Relaxed structures from a DFT study of In on B's site in BN (P63/mmc)

They can include metastable forms and reference structures, such as a clean host or a free molecule. Learned potentials proposed many of the starting structures, and made any amorphous part.

A periodic cell (B47InN48, charge -2), relaxed in DD-RSH-CAM:
96
Lattice="3.7508 -6.4965 6.5286 -7.5016 0 6.5286 -5.001 -8.662 0" pbc="T T T"
B -3.714 -9.385 1.642
B 0 -2.879 1.61
N 0.002 -1.444 1.591
B -1.279 -0.719 1.642
N -6.383 -7.994 1.669
N -3.613 -7.997 1.686
N -1.25 -3.617 1.681
B -2.505 -2.896 1.701
N -2.525 -1.47 1.665
B -2.453 -7.256 1.834
B -1.262 -5.062 1.756
N -3.75 -3.597 1.813
N -2.501 -5.775 1.96
B -3.749 -4.995 2.171
N -5.004 -5.529 2.705
B -5 -5.764 4.32
N -5.002 -7.232 4.717
B -3.742 -12.267 4.803
N -2.509 -11.549 4.789
B -2.507 -10.118 4.838
B -8.752 -7.939 4.841
B -6.234 -7.935 4.804
B -3.77 -7.937 4.794
N -7.505 -7.221 4.842
N -2.501 -7.221 4.848
N 1.261 -5.058 4.786
N -6.271 -5.049 4.801
N -3.727 -5.048 4.804
B -4.998 -1.457 4.837
N -4.998 -11.552 4.87
B -7.496 -10.106 4.905
B -4.999 -10.106 4.868
N -8.752 -9.388 4.869
N -6.25 -9.387 4.891
N -3.753 -9.388 4.858
N -1.253 -9.387 4.871
B -1.258 -7.944 4.869
N 0.001 -7.221 4.865
B -7.497 -5.77 4.85
B -2.503 -5.77 4.866
B 0.009 -5.775 4.867
N -1.237 -5.053 4.925
B -6.257 -3.628 4.86
B -3.741 -3.627 4.882
B -1.244 -3.61 4.912
N -4.999 -2.895 4.86
N -2.493 -2.887 4.935
In -1.242 -13.253 7.256
B -7.493 -11.569 8.135
N -7.483 -10.127 8.147
B -6.24 -9.4 8.149
N -6.235 -7.955 8.126
N -3.756 -7.949 8.094
B -4.999 -7.225 8.081
B -2.511 -7.229 8.108
N -5.011 -5.785 8.074
N -2.52 -5.789 8.093
B -6.259 -5.059 8.105
B -3.763 -5.066 8.081
N -6.251 -3.619 8.111
N -3.743 -3.629 8.085
B -4.989 -2.908 8.124
N -6.246 -12.286 8.177
N -9.971 -10.142 8.174
N -4.996 -10.121 8.196
B -8.73 -9.404 8.195
B -3.755 -9.388 8.187
N -1.267 -7.951 8.161
B -7.476 -7.23 8.196
B -0.017 -7.233 8.199
N -7.504 -5.783 8.179
B -1.277 -5.069 8.181
B -3.794 -13.753 8.345
B -4.986 -11.567 8.278
N -2.515 -10.089 8.331
B -1.257 -9.384 8.288
N -8.693 -7.961 8.279
N -0.056 -5.792 8.261
N -3.749 -12.275 8.474
B -2.506 -11.491 8.689
N -8.751 -13.75 11.06
B -7.505 -14.452 11.186
B -4.995 -5.788 11.18
N -6.26 -13.72 11.317
B -6.26 -12.266 11.345
N -7.496 -11.548 11.322
B -3.752 -7.951 11.322
N -5.003 -7.231 11.274
N -2.498 -7.233 11.276
N -5.009 -11.55 11.416
B -7.506 -10.12 11.371
B -5.006 -10.11 11.41
N -6.255 -9.386 11.387
N -3.756 -9.386 11.411
B -6.255 -7.947 11.36
B -8.753 -12.309 11.525

A periodic cell (B47InN48, charge -3, net moment 1 μB), relaxed in DD-RSH-CAM:
96
Lattice="3.7508 -6.4965 6.5286 -7.5016 0 6.5286 -5.001 -8.662 0" pbc="T T T"
B -1.285 -0.688 1.182
B -3.777 -5.022 1.44
N 0.001 -1.434 1.355
B -0.002 -2.863 1.521
N -2.504 -1.434 1.51
N -3.646 -8.022 1.62
B -2.492 -7.249 1.608
N -2.507 -5.774 1.581
B -1.266 -5.056 1.619
N -3.74 -3.569 1.563
N -1.247 -3.604 1.574
B -2.495 -2.865 1.573
In -5.37 -7.233 2.59
B -4.993 -5.828 4.84
B -3.751 -12.277 4.891
N -5.004 -11.536 4.876
N -2.498 -11.544 4.898
B -2.497 -10.11 4.937
N -1.246 -9.379 4.904
B -1.243 -7.93 4.931
N 0.006 -7.212 4.897
B 0.014 -5.754 4.891
N -1.25 -5.042 4.881
N 1.237 -5.034 4.922
B -6.249 -3.625 4.923
B -3.748 -3.618 4.931
B -1.248 -3.6 4.89
N -4.998 -2.885 4.911
N -2.499 -2.881 4.933
B -5.003 -1.439 4.937
B -7.498 -10.101 5.008
B -5.002 -10.104 5.015
N -8.748 -9.378 4.983
N -3.745 -9.385 5.042
B -8.742 -7.929 5.018
N -2.496 -7.214 5.018
B -7.492 -5.77 5.029
B -2.5 -5.762 4.956
N -6.255 -5.052 4.99
N -3.737 -5.047 4.955
N -6.251 -9.395 5.125
B -6.23 -7.941 5.148
N -7.498 -7.213 5.134
B -3.748 -7.942 5.172
N -4.979 -7.24 5.361
B 2.48 -5.789 5.442
N -2.738 -14.575 6.997
B -3.769 -13.755 7.633
N -1.255 -12.119 7.714
N -3.752 -12.263 7.76
B -2.482 -11.487 7.794
B -4.975 -11.562 8.013
N -2.516 -10.054 8.038
B -11.211 -9.396 8.015
N -0.014 -5.772 8.01
N -6.238 -12.276 8.114
N -9.964 -10.149 8.082
N -4.99 -10.111 8.147
B -1.249 -9.365 8.106
B 0 -7.211 8.062
B -1.244 -5.058 8.128
N -6.251 -3.607 8.146
B -4.985 -2.909 8.137
B -7.486 -11.563 8.172
N -7.481 -10.121 8.189
B -8.733 -9.399 8.152
B -6.235 -9.392 8.201
B -3.752 -9.363 8.152
N -8.713 -7.956 8.159
N -6.238 -7.947 8.246
N -1.252 -7.924 8.171
B -7.486 -7.224 8.203
B -5 -7.209 8.242
B -2.5 -7.213 8.221
N -7.501 -5.776 8.203
N -5.003 -5.77 8.246
N -2.498 -5.774 8.222
B -3.75 -5.062 8.229
B -6.255 -5.049 8.208
N -3.735 -3.625 8.189
N -3.752 -7.926 8.251
B -6.247 -12.269 11.45
N -7.493 -11.546 11.398
B -7.497 -10.109 11.392
B -4.995 -10.107 11.405
N -6.248 -9.388 11.365
N -3.745 -9.391 11.401
B -6.231 -7.935 11.406
B -3.758 -7.938 11.437
B -7.515 -14.419 11.512
N -6.241 -13.709 11.47
B -8.745 -12.291 11.499
N -4.996 -11.548 11.46
N -4.994 -7.242 11.457
N -2.496 -7.215 11.468
N -8.739 -13.709 11.56

A periodic cell (B47InN48, charge -4), relaxed in DD-RSH-CAM:
96
Lattice="3.7508 -6.4965 6.5286 -7.5016 0 6.5286 -5.001 -8.662 0" pbc="T T T"
B -1.282 -0.624 1.235
B -3.786 -5.02 1.394
N -0.001 -1.423 1.428
B -0.007 -2.852 1.548
N -2.504 -1.428 1.547
B -3.724 -9.387 1.567
B -2.509 -7.249 1.649
N -2.514 -5.775 1.568
B -1.273 -5.056 1.612
N -3.743 -3.568 1.552
N -1.25 -3.603 1.58
B -2.497 -2.854 1.583
N -3.666 -8.013 1.736
In -5.381 -7.095 2.657
B -5.002 -5.86 4.66
B -3.751 -12.279 4.867
N -5.003 -11.534 4.876
N -2.496 -11.545 4.876
B -2.495 -10.113 4.934
N -1.244 -9.379 4.898
B -1.245 -7.927 4.921
N 0.005 -7.211 4.869
B -2.507 -5.756 4.946
B 0.013 -5.75 4.867
N -3.736 -5.047 4.921
N -1.25 -5.04 4.879
N 1.233 -5.031 4.857
B -6.248 -3.63 4.936
B -3.748 -3.627 4.927
B -1.247 -3.6 4.893
N -4.997 -2.882 4.908
N -2.497 -2.88 4.946
B -5.002 -1.44 4.939
B -7.497 -10.103 5.025
B -4.998 -10.106 5.03
N -8.745 -9.376 5
B -8.737 -7.926 5.03
N -2.497 -7.214 5.013
B -7.484 -5.761 5.05
N -6.258 -5.047 5.001
N -3.741 -9.391 5.055
N -6.25 -9.398 5.154
B -6.226 -7.947 5.234
B -3.751 -7.945 5.181
N -7.492 -7.213 5.158
N -4.981 -7.255 5.379
B 2.457 -5.807 5.405
N 2.236 -5.952 6.895
N -1.251 -12.11 7.593
B -3.66 -13.803 7.757
N -3.733 -12.264 7.782
B -2.479 -11.484 7.754
B -4.957 -11.577 8.017
N -2.516 -10.054 8.024
N -6.232 -12.283 8.118
N -9.972 -10.146 8.114
N -4.99 -10.116 8.142
B -3.753 -9.367 8.146
B -1.251 -9.364 8.097
B 0.002 -7.21 8.09
N 0.001 -5.78 8.053
B -1.226 -5.071 8.132
B -4.989 -2.909 8.146
B -7.48 -11.573 8.17
N -7.484 -10.127 8.189
B -8.739 -9.403 8.168
B -6.236 -9.4 8.197
N -8.723 -7.958 8.172
N -6.245 -7.953 8.236
N -3.757 -7.93 8.245
N -1.258 -7.928 8.174
B -7.495 -7.228 8.2
B -5.004 -7.212 8.229
B -2.502 -7.217 8.218
N -7.507 -5.779 8.197
N -5.006 -5.773 8.236
N -2.497 -5.779 8.213
B -3.749 -5.068 8.217
B -6.259 -5.05 8.201
N -6.254 -3.606 8.153
N -3.736 -3.629 8.181
N -7.491 -11.546 11.388
B -7.496 -10.109 11.385
B -4.992 -10.105 11.411
N -6.248 -9.39 11.354
N -3.744 -9.39 11.412
B -6.23 -7.936 11.37
B -3.759 -7.938 11.411
N -4.993 -7.248 11.376
B -7.516 -14.418 11.495
N -8.741 -13.713 11.523
N -6.237 -13.708 11.473
B -8.745 -12.296 11.493
B -6.245 -12.267 11.454
N -4.996 -11.546 11.479
N -2.494 -7.214 11.46

A periodic cell (B47InN48, charge -1, net moment 1 μB), relaxed in HSE06:
96
Lattice="3.7508 -6.4965 6.5286 -7.5016 0 6.5286 -5.001 -8.662 0" pbc="T T T"
In -4.801 -6.988 0.693
B 0.006 -2.893 1.646
N 0.015 -1.456 1.625
B -1.274 -0.742 1.572
N -1.243 -3.625 1.712
N -2.513 -1.474 1.706
B -3.696 -9.423 1.784
B -1.254 -5.071 1.791
B -2.494 -2.896 1.755
N -3.736 -3.588 1.851
N -3.595 -8.049 1.996
B -2.433 -7.272 1.975
N -2.487 -5.789 1.982
B -3.759 -5.013 2.074
N -5.016 -5.62 2.257
B -3.745 -12.285 4.798
N -2.493 -11.565 4.772
B -8.745 -7.953 4.841
N 1.257 -5.068 4.755
N -4.991 -11.564 4.89
B -7.493 -10.118 4.921
B -4.993 -10.118 4.915
B -2.496 -10.121 4.873
N -8.746 -9.396 4.887
N -6.244 -9.397 4.927
N -3.743 -9.401 4.936
N -1.244 -9.4 4.899
B -6.241 -7.951 4.934
B -3.748 -7.953 4.945
B -1.245 -7.954 4.937
N -7.498 -7.232 4.908
N 0.008 -7.233 4.901
B -7.496 -5.788 4.921
B -4.996 -5.792 4.947
B 0.008 -5.789 4.876
B -6.247 -3.624 4.943
B -1.241 -3.623 4.931
N -4.996 -2.898 4.946
B -4.993 -1.457 4.872
N -4.995 -7.234 4.986
N -2.492 -7.232 4.977
B -2.494 -5.788 4.979
N -6.251 -5.064 4.982
N -3.742 -5.064 5
N -1.238 -5.066 4.954
B -3.743 -3.623 4.972
N -2.491 -2.9 4.953
N -2.65 -14.529 7.894
B -3.778 -13.752 8.144
N -6.237 -12.289 8.136
B -7.481 -11.572 8.127
N -3.751 -7.941 8.123
B -4.993 -7.225 8.112
B -2.499 -7.231 8.138
N -5.003 -5.787 8.099
N -2.51 -5.791 8.113
B -6.253 -5.064 8.141
B -3.751 -5.072 8.099
N -6.242 -3.626 8.148
N -3.731 -3.636 8.101
B -4.975 -11.571 8.184
N -9.955 -10.163 8.24
N -7.474 -10.132 8.16
N -4.987 -10.121 8.169
B -6.231 -9.404 8.156
B -3.748 -9.379 8.18
N -6.226 -7.96 8.152
N -1.256 -7.948 8.192
B -7.465 -7.236 8.237
B -0.005 -7.235 8.213
N -7.495 -5.791 8.217
N -0.039 -5.794 8.229
B -1.263 -5.072 8.164
B -4.977 -2.923 8.151
N -3.735 -12.284 8.252
N -2.512 -10.075 8.293
B -8.719 -9.414 8.251
B -1.246 -9.384 8.293
N -8.679 -7.971 8.347
B -2.49 -11.512 8.466
N -8.754 -13.742 11.017
B -7.492 -14.457 11.17
B -8.746 -12.288 11.214
N -7.493 -11.56 11.247
B -5.005 -5.797 11.165
N -6.247 -13.729 11.264
B -6.245 -12.283 11.292
B -3.746 -7.957 11.328
N -4.996 -7.236 11.275
N -2.494 -7.232 11.295
N -4.999 -11.563 11.404
B -7.498 -10.12 11.366
B -4.997 -10.119 11.413
N -6.247 -9.398 11.404
N -3.747 -9.396 11.424
B -6.246 -7.954 11.38

A periodic cell (B47InN48, charge +2, atomic moments summing to 1.5 μB), relaxed in r2SCAN+rVV10:
96
Lattice="3.7508 -6.4965 6.5286 -7.5016 0 6.5286 -5.001 -8.662 0" pbc="T T T"
B -1.261 -0.764 1.432
B -2.444 -7.21 1.509
N -2.494 -5.773 1.489
B -3.723 -5.019 1.477
B -1.24 -5.05 1.542
N -3.749 -3.589 1.467
N -1.249 -3.611 1.528
B -2.493 -2.891 1.484
B 0.004 -2.903 1.532
N 0.003 -1.458 1.467
N -6.378 -8.008 1.57
N -5.009 -5.624 1.646
N -3.611 -8.028 1.684
In -5.056 -7.229 2.962
B -3.748 -12.273 4.88
N -5.001 -11.548 4.919
N -2.498 -11.55 4.88
B -2.488 -10.115 4.932
N -8.752 -9.384 4.911
N -1.248 -9.383 4.89
B -8.766 -7.944 4.939
B -1.235 -7.944 4.924
N 0.002 -7.218 4.86
B 0.003 -5.775 4.872
N -1.251 -5.052 4.915
N 1.25 -5.051 4.854
B -6.255 -3.594 4.934
B -1.25 -3.609 4.917
N -5 -2.887 4.908
N -2.501 -2.887 4.921
B -5.005 -1.442 4.877
B -7.513 -10.112 4.957
B -5 -10.119 5.021
N -3.747 -9.388 5.04
N -7.507 -7.217 5.044
N -2.494 -7.218 5.039
B -7.514 -5.766 5.012
B -2.489 -5.768 5.019
N -6.254 -5.047 5.044
B -3.751 -3.597 4.956
N -6.254 -9.388 5.056
N -5.001 -7.218 5.123
N -3.748 -5.048 5.054
B -6.3 -7.967 5.17
B -3.702 -7.967 5.157
B -5.002 -5.72 5.168
B -3.806 -13.698 7.988
N -3.767 -12.258 8.025
B -2.542 -11.503 8.024
N -2.517 -10.072 8.049
B -11.23 -9.445 8.02
B -1.255 -9.365 8.05
N 1.236 -7.952 7.98
B -0.012 -7.218 8.032
N -0.033 -5.773 8.027
N -6.258 -12.268 8.14
B -5.018 -11.538 8.107
N -9.98 -10.134 8.051
B -8.735 -9.396 8.097
B -3.77 -9.365 8.133
N -8.722 -7.947 8.064
N -1.257 -7.932 8.092
B -7.483 -7.212 8.136
B -2.508 -7.21 8.15
N -7.502 -5.774 8.138
B -1.274 -5.045 8.118
N -6.251 -3.615 8.129
B -4.994 -2.913 8.124
B -7.505 -11.553 8.161
N -7.498 -10.109 8.151
N -5.008 -10.099 8.153
B -6.253 -9.381 8.169
N -6.246 -7.938 8.165
N -3.758 -7.929 8.162
B -5.003 -7.211 8.194
N -5.007 -5.772 8.181
N -2.511 -5.774 8.168
B -6.254 -5.053 8.165
B -3.756 -5.055 8.188
N -3.749 -3.617 8.171
B -7.506 -14.436 11.373
N -8.751 -13.714 11.357
N -6.252 -13.715 11.409
B -8.748 -12.275 11.376
B -6.252 -12.272 11.4
N -7.499 -11.55 11.381
N -4.999 -11.549 11.428
B -7.496 -10.107 11.379
B -5 -10.103 11.389
N -6.249 -9.384 11.363
N -3.749 -9.383 11.392
B -6.247 -7.941 11.362
B -3.751 -7.938 11.368
N -5 -7.217 11.36
N -2.499 -7.218 11.379
B -4.999 -5.773 11.362

A periodic cell (B47InN48, charge -2), relaxed in r2SCAN+rVV10:
96
Lattice="3.7508 -6.4965 6.5286 -7.5016 0 6.5286 -5.001 -8.662 0" pbc="T T T"
B -3.725 -9.373 1.625
B 0 -2.879 1.59
N 0.001 -1.441 1.561
B -1.271 -0.709 1.62
N -6.362 -7.978 1.653
N -3.638 -7.978 1.676
N -1.25 -3.618 1.673
B -2.505 -2.898 1.686
N -2.518 -1.468 1.654
B -2.465 -7.252 1.848
B -1.264 -5.062 1.759
N -3.751 -3.608 1.797
N -2.502 -5.775 1.985
B -3.754 -5.005 2.186
N -5.004 -5.536 2.742
B -5 -5.771 4.362
B -3.745 -12.265 4.79
N -2.511 -11.547 4.768
B -2.507 -10.117 4.841
B -6.236 -7.936 4.836
B -3.769 -7.938 4.822
N -5.003 -7.235 4.756
N 1.262 -5.057 4.772
B -4.999 -1.457 4.839
N -5.001 -11.552 4.876
B -7.499 -10.108 4.929
B -5.001 -10.106 4.883
N -8.754 -9.388 4.882
N -6.253 -9.389 4.915
N -3.753 -9.389 4.871
N -1.252 -9.387 4.885
B -8.754 -7.94 4.856
B -1.257 -7.944 4.89
N -7.506 -7.223 4.872
N -2.5 -7.222 4.874
N 0.002 -7.22 4.877
B -7.496 -5.772 4.89
B -2.503 -5.772 4.908
B 0.01 -5.774 4.88
N -6.266 -5.054 4.851
N -3.731 -5.053 4.853
B -6.255 -3.63 4.892
B -3.744 -3.63 4.917
B -1.246 -3.612 4.937
N -4.999 -2.896 4.879
N -1.237 -5.055 4.959
N -2.496 -2.889 4.965
In -1.241 -13.231 7.219
N -5.012 -5.787 8.041
B -7.495 -11.568 8.121
N -7.488 -10.125 8.141
B -6.242 -9.401 8.139
N -6.236 -7.956 8.111
N -3.753 -7.955 8.063
N -1.261 -7.955 8.136
B -4.998 -7.228 8.051
B -2.506 -7.233 8.078
N -2.517 -5.792 8.065
B -6.261 -5.06 8.082
B -3.762 -5.068 8.051
N -6.252 -3.618 8.095
N -3.744 -3.628 8.065
B -4.991 -2.904 8.11
N -6.245 -12.286 8.169
N -9.98 -10.136 8.173
N -4.996 -10.123 8.187
B -8.738 -9.401 8.197
B -3.751 -9.395 8.164
B -7.479 -7.231 8.194
B -0.01 -7.232 8.187
N -7.507 -5.784 8.171
B -1.274 -5.069 8.169
B -4.985 -11.569 8.279
N -2.51 -10.101 8.312
B -1.254 -9.389 8.267
N -8.7 -7.958 8.294
N -0.05 -5.791 8.265
B -3.784 -13.75 8.352
N -3.747 -12.276 8.493
B -2.499 -11.501 8.702
N -8.751 -13.745 10.996
B -7.505 -14.45 11.148
B -4.995 -5.787 11.138
N -5.002 -7.23 11.244
N -2.497 -7.233 11.248
N -6.261 -13.718 11.313
B -6.258 -12.265 11.344
N -7.492 -11.544 11.305
B -3.751 -7.951 11.306
N -5.006 -11.55 11.444
B -7.504 -10.117 11.373
B -5.004 -10.109 11.429
N -6.252 -9.385 11.393
N -3.754 -9.385 11.43
B -6.253 -7.945 11.357
B -8.753 -12.31 11.496

A periodic cell (B47InN48, charge -1, net moment 1 μB), relaxed in DD-RSH-CAM:
96
Lattice="3.7508 -6.4965 6.5286 -7.5016 0 6.5286 -5.001 -8.662 0" pbc="T T T"
In -4.822 -7.03 0.721
B -1.277 -0.747 1.634
N -1.239 -3.625 1.721
B 0.01 -2.893 1.664
N -2.517 -1.478 1.723
N 0.017 -1.458 1.666
B -3.687 -9.428 1.799
B -1.25 -5.072 1.776
N -3.736 -3.584 1.842
B -2.493 -2.897 1.761
B -2.43 -7.272 1.948
N -2.485 -5.788 1.948
N -3.582 -8.055 1.997
B -3.756 -5.008 2.039
N -5.012 -5.605 2.214
B -3.745 -12.285 4.804
N -2.493 -11.565 4.773
B -8.744 -7.952 4.84
N 1.258 -5.068 4.766
N -4.991 -11.564 4.89
B -7.493 -10.117 4.918
B -4.992 -10.118 4.912
B -2.495 -10.12 4.865
N -8.746 -9.395 4.883
N -6.243 -9.397 4.924
N -3.742 -9.401 4.926
N -1.243 -9.4 4.885
B -6.241 -7.951 4.922
B -3.748 -7.953 4.927
B -1.245 -7.954 4.918
N -7.497 -7.232 4.902
N 0.008 -7.231 4.889
B -7.495 -5.788 4.908
B -4.995 -5.791 4.93
B 0.007 -5.788 4.873
N -1.239 -5.066 4.942
B -6.246 -3.624 4.931
B -1.241 -3.623 4.928
N -4.996 -2.898 4.935
N -2.492 -2.899 4.947
B -4.993 -1.457 4.867
N -4.995 -7.233 4.968
N -2.491 -7.232 4.958
B -2.493 -5.788 4.96
N -6.25 -5.064 4.962
N -3.741 -5.064 4.98
B -3.743 -3.623 4.959
N -2.656 -14.533 8.015
N -6.24 -12.288 8.144
B -7.482 -11.572 8.129
N -6.224 -7.958 8.15
N -3.75 -7.939 8.133
B -4.991 -7.225 8.119
B -2.499 -7.23 8.146
N -5.001 -5.787 8.11
N -2.509 -5.792 8.122
B -6.251 -5.066 8.149
B -3.749 -5.074 8.108
N -3.73 -3.639 8.11
B -3.787 -13.749 8.189
B -4.981 -11.566 8.19
N -9.95 -10.168 8.237
N -7.475 -10.131 8.156
N -4.989 -10.117 8.172
B -8.718 -9.413 8.238
B -6.232 -9.403 8.155
B -3.751 -9.375 8.188
N -1.256 -7.946 8.2
B -7.463 -7.236 8.223
B -0.006 -7.233 8.223
N -7.492 -5.792 8.213
N -0.047 -5.792 8.233
B -1.266 -5.069 8.168
N -6.24 -3.63 8.16
B -4.976 -2.926 8.157
N -3.742 -12.277 8.266
N -2.516 -10.069 8.296
B -1.248 -9.381 8.295
N -8.677 -7.969 8.321
B -2.493 -11.504 8.455
N -8.753 -13.74 11.03
B -7.493 -14.456 11.181
B -8.746 -12.286 11.213
B -5.004 -5.796 11.176
N -6.247 -13.728 11.27
B -6.244 -12.283 11.297
N -7.494 -11.561 11.255
B -3.746 -7.956 11.327
N -4.997 -7.235 11.281
N -2.494 -7.232 11.297
N -4.998 -11.563 11.396
B -7.497 -10.12 11.357
B -4.997 -10.12 11.404
N -6.246 -9.398 11.392
N -3.747 -9.395 11.414
B -6.248 -7.954 11.373

A periodic cell (B47InN48, charge -1, atomic moments summing to 0.6 μB), relaxed in r2SCAN+rVV10:
96
Lattice="3.7508 -6.4965 6.5286 -7.5016 0 6.5286 -5.001 -8.662 0" pbc="T T T"
In -4.761 -6.957 0.685
B -1.27 -0.737 1.526
B 0.006 -2.89 1.633
N 0.015 -1.452 1.596
N -1.241 -3.627 1.719
N -2.509 -1.472 1.694
B -3.702 -9.413 1.786
B -1.254 -5.073 1.819
B -2.492 -2.897 1.767
N -3.735 -3.592 1.884
N -3.616 -8.041 2.033
B -2.444 -7.272 2.026
N -2.487 -5.787 2.047
B -3.764 -5.018 2.13
N -5.023 -5.635 2.314
N -2.493 -11.565 4.743
N 1.255 -5.067 4.738
B -3.746 -12.285 4.782
B -8.745 -7.953 4.828
N -4.992 -11.565 4.887
B -7.494 -10.118 4.924
B -4.993 -10.119 4.921
B -2.496 -10.122 4.87
N -8.748 -9.397 4.881
N -6.244 -9.398 4.931
N -1.243 -9.401 4.901
B -6.241 -7.951 4.948
N -7.498 -7.232 4.911
N 0.008 -7.233 4.915
B -7.496 -5.789 4.93
B 0.008 -5.789 4.887
B -1.242 -3.623 4.945
B -4.996 -1.457 4.867
N -3.742 -9.403 4.951
B -3.748 -7.955 4.976
B -1.245 -7.955 4.958
N -4.995 -7.235 5.022
N -2.491 -7.233 5.012
B -4.997 -5.793 4.984
B -2.493 -5.788 5.015
N -6.252 -5.064 5.012
N -3.742 -5.064 5.038
N -1.237 -5.066 4.98
B -6.247 -3.624 4.961
B -3.744 -3.624 4.994
N -4.996 -2.898 4.958
N -2.492 -2.9 4.965
N -2.65 -14.526 7.805
B -3.771 -13.752 8.112
N -6.237 -12.288 8.121
B -7.483 -11.57 8.112
N -3.747 -7.944 8.115
B -4.991 -7.228 8.103
B -2.496 -7.231 8.125
N -5.004 -5.788 8.084
N -2.505 -5.791 8.096
B -6.253 -5.064 8.136
B -3.75 -5.074 8.077
N -6.242 -3.625 8.135
N -3.731 -3.637 8.082
B -4.978 -2.92 8.138
N -3.73 -12.286 8.248
B -4.973 -11.574 8.176
N -9.96 -10.16 8.244
N -7.476 -10.129 8.156
N -4.989 -10.124 8.165
B -6.231 -9.402 8.155
B -3.749 -9.384 8.178
N -6.229 -7.957 8.151
N -1.254 -7.953 8.187
B -0.003 -7.237 8.205
N -7.495 -5.791 8.232
N -0.033 -5.796 8.228
B -1.257 -5.071 8.156
N -2.512 -10.079 8.302
B -8.723 -9.412 8.264
B -1.245 -9.388 8.306
B -7.471 -7.236 8.254
N -8.687 -7.97 8.385
B -2.488 -11.518 8.488
N -8.755 -13.741 10.986
B -7.493 -14.456 11.137
B -5.007 -5.797 11.144
N -6.246 -13.729 11.23
B -8.746 -12.286 11.164
N -7.493 -11.558 11.199
B -6.244 -12.282 11.259
B -7.498 -10.12 11.347
B -3.747 -7.957 11.315
N -4.997 -7.235 11.255
N -2.495 -7.231 11.275
N -4.999 -11.564 11.394
B -4.998 -10.12 11.406
N -6.247 -9.398 11.397
N -3.747 -9.396 11.427
B -6.246 -7.954 11.377
